Relaxed structures: CeIrSn

In CeIrSn, one Ir atom in 9 (next to 3 Ce and 6 Sn) was replaced by Fe, Ag or Au. All runs used one cell of 27 atoms, in which the atoms and the lattice relaxed.

CeIrSn (P-62m), spin-polarized, relaxed in PBEsol:
{"group": "P-62m", "cell": {"a": 7.388, "c": 4.034}, "sites": [["Ce", "3f", 0, 0.5867, 0], ["Ir", "1a", 0, 0, 0], ["Ir", "2d", "1/3", "2/3", 0.5], ["Sn", "3g", 0, 0.2533, 0.5]]}

CeIrSn (started in P-62m), spin-polarized, relaxed in r2SCAN (doubtful):
{"group": "P31m", "cell": {"a": 7.462, "c": 4.076}, "sites": [["Ce", "3c", 0, 0.4132, 0], ["Ir", "1a", 0, 0, 0.9999], ["Ir", "2b", "1/3", "2/3", 0.5001], ["Sn", "3c", 0, 0.7478, 0.4999]]}

Fe substituting for Ir (next to 3 Ce and 6 Sn) in CeIrSn (P-62m), 1 in 9, spin-polarized, relaxed in PBEsol:
{"group": "R3m", "cell": {"a": 12.766, "c": 12.04}, "sites": [["Ce", "9b", 0.1952, 0.3903, 0.333], ["Ce", "9b", 0.1959, 0.3918, 0.9993], ["Ce", "9b", 0.1966, 0.3932, 0.6676], ["Fe", "3a", 0, 0, 0], ["Ir", "3a", 0, 0, 0.3335], ["Ir", "3a", 0, 0, 0.6667], ["Ir", "18c", 0.0003, 0.333, 0.1667], ["Sn", "9b", 0.0829, 0.1658, 0.1624], ["Sn", "9b", 0.083, 0.166, 0.837], ["Sn", "9b", 0.0846, 0.1691, 0.5007]]}

Ag substituting for Ir (next to 3 Ce and 6 Sn) in CeIrSn (P-62m), 1 in 9, spin-polarized, relaxed in PBEsol:
{"group": "R3m", "cell": {"a": 12.851, "c": 12.155}, "sites": [["Ag", "3a", 0, 0, 0.0008], ["Ce", "9b", 0.1938, 0.3876, 0.6639], ["Ce", "9b", 0.1949, 0.3898, 0.0005], ["Ce", "9b", 0.1965, 0.393, 0.335], ["Ir", "3a", 0, 0, 0.3334], ["Ir", "3a", 0, 0, 0.6664], ["Ir", "18c", 0.0007, 0.3322, 0.5001], ["Sn", "9b", 0.0838, 0.1675, 0.4989], ["Sn", "9b", 0.0859, 0.1718, 0.8302], ["Sn", "9b", 0.0861, 0.1722, 0.1712]]}

Au substituting for Ir (next to 3 Ce and 6 Sn) in CeIrSn (P-62m), 1 in 9, spin-polarized, relaxed in PBEsol:
{"group": "R3m", "cell": {"a": 12.851, "c": 12.157}, "sites": [["Au", "3a", 0, 0, 0.0006], ["Ce", "9b", 0.1943, 0.3886, 0.6641], ["Ce", "9b", 0.1952, 0.3904, 0.0006], ["Ce", "9b", 0.1966, 0.3932, 0.3348], ["Ir", "3a", 0, 0, 0.3331], ["Ir", "3a", 0, 0, 0.6668], ["Ir", "18c", 0.0006, 0.3327, 0.5], ["Sn", "9b", 0.084, 0.168, 0.4991], ["Sn", "9b", 0.0861, 0.1723, 0.8295], ["Sn", "9b", 0.0863, 0.1726, 0.1716]]}
